Relaxed structures: HfZr2Ti3N6

Biaxial strain was applied to HfZr2Ti3N6 in the (001) plane. Positive strain is tensile. Indices refer to the conventional cell of the ordered crystal (C2/m). On the tetragonal axes of the simpler crystal in which Zr and Hf aren't told apart, (001) is of the type {111}. The atoms and the rest of the lattice relaxed, so that the only stress is the imposed one.

HfZr2Ti3N6 (C2/m), -0.5% biaxial strain in the (001) plane, relaxed in r2SCAN (VASP):
{"group": "C2/m", "cell": {"a": 9.846, "b": 4.409, "c": 6.273, "beta": 108.25}, "sites": [["Hf", "2d", 0, 0.5, 0.5], ["N", "2a", 0, 0, 0], ["N", "2c", 0, 0, 0.5], ["N", "4i", 0.164, 0.5, 0.8283], ["N", "4i", 0.1651, 0.5, 0.3369], ["Ti", "2b", 0, 0.5, 0], ["Ti", "4i", 0.1652, 0, 0.329], ["Zr", "4i", 0.1687, 0, 0.8344]]}

HfZr2Ti3N6 (C2/m), -0.5% biaxial strain in the (001) plane, relaxed in PBEsol (VASP):
{"group": "C2/m", "cell": {"a": 9.778, "b": 4.378, "c": 6.228, "beta": 108.26}, "sites": [["Hf", "2d", 0, 0.5, 0.5], ["N", "2a", 0, 0, 0], ["N", "2c", 0, 0, 0.5], ["N", "4i", 0.1644, 0.5, 0.8292], ["N", "4i", 0.1653, 0.5, 0.3361], ["Ti", "2b", 0, 0.5, 0], ["Ti", "4i", 0.1657, 0, 0.3304], ["Zr", "4i", 0.1683, 0, 0.8343]]}

HfZr2Ti3N6 (C2/m), -1% biaxial strain in the (001) plane, relaxed in r2SCAN (VASP):
{"group": "C2/m", "cell": {"a": 9.796, "b": 4.387, "c": 6.292, "beta": 108.22}, "sites": [["Hf", "2d", 0, 0.5, 0.5], ["N", "2a", 0, 0, 0], ["N", "2c", 0, 0, 0.5], ["N", "4i", 0.164, 0.5, 0.8281], ["N", "4i", 0.1652, 0.5, 0.3371], ["Ti", "2b", 0, 0.5, 0], ["Ti", "4i", 0.165, 0, 0.3289], ["Zr", "4i", 0.1688, 0, 0.8345]]}

HfZr2Ti3N6 (C2/m), -1% biaxial strain in the (001) plane, relaxed in PBEsol (VASP):
{"group": "C2/m", "cell": {"a": 9.729, "b": 4.356, "c": 6.248, "beta": 108.24}, "sites": [["Hf", "2d", 0, 0.5, 0.5], ["N", "2a", 0, 0, 0], ["N", "2c", 0, 0, 0.5], ["N", "4i", 0.1644, 0.5, 0.829], ["N", "4i", 0.1654, 0.5, 0.3362], ["Ti", "2b", 0, 0.5, 0], ["Ti", "4i", 0.1656, 0, 0.3303], ["Zr", "4i", 0.1683, 0, 0.8343]]}

HfZr2Ti3N6 (C2/m), -1.5% biaxial strain in the (001) plane, relaxed in r2SCAN (VASP):
{"group": "C2/m", "cell": {"a": 9.747, "b": 4.365, "c": 6.313, "beta": 108.19}, "sites": [["Hf", "2d", 0, 0.5, 0.5], ["N", "2a", 0, 0, 0], ["N", "2c", 0, 0, 0.5], ["N", "4i", 0.164, 0.5, 0.828], ["N", "4i", 0.1653, 0.5, 0.3371], ["Ti", "2b", 0, 0.5, 0], ["Ti", "4i", 0.165, 0, 0.329], ["Zr", "4i", 0.1689, 0, 0.8346]]}

HfZr2Ti3N6 (C2/m), -1.5% biaxial strain in the (001) plane, relaxed in PBEsol (VASP):
{"group": "C2/m", "cell": {"a": 9.679, "b": 4.334, "c": 6.27, "beta": 108.23}, "sites": [["Hf", "2d", 0, 0.5, 0.5], ["N", "2a", 0, 0, 0], ["N", "2c", 0, 0, 0.5], ["N", "4i", 0.1645, 0.5, 0.829], ["N", "4i", 0.1654, 0.5, 0.3362], ["Ti", "2b", 0, 0.5, 0], ["Ti", "4i", 0.1656, 0, 0.3305], ["Zr", "4i", 0.1684, 0, 0.8344]]}

HfZr2Ti3N6 (C2/m), -1.5% biaxial strain in the (001) plane, other dimensions held, relaxed in r2SCAN (VASP):
{"group": "C2/m", "cell": {"a": 9.747, "b": 4.365, "c": 6.246, "beta": 108.04}, "sites": [["Hf", "2d", 0, 0.5, 0.5], ["N", "2a", 0, 0, 0], ["N", "2c", 0, 0, 0.5], ["N", "4i", 0.164, 0.5, 0.8283], ["N", "4i", 0.1652, 0.5, 0.3369], ["Ti", "2b", 0, 0.5, 0], ["Ti", "4i", 0.1653, 0, 0.3295], ["Zr", "4i", 0.1687, 0, 0.8346]]}

HfZr2Ti3N6 (C2/m), -1.5% biaxial strain in the (001) plane, other dimensions held, relaxed in PBEsol (VASP):
{"group": "C2/m", "cell": {"a": 9.679, "b": 4.334, "c": 6.201, "beta": 108.03}, "sites": [["Hf", "2d", 0, 0.5, 0.5], ["N", "2a", 0, 0, 0], ["N", "2c", 0, 0, 0.5], ["N", "4i", 0.1644, 0.5, 0.8291], ["N", "4i", 0.1654, 0.5, 0.3361], ["Ti", "2b", 0, 0.5, 0], ["Ti", "4i", 0.1657, 0, 0.3305], ["Zr", "4i", 0.1683, 0, 0.8343]]}
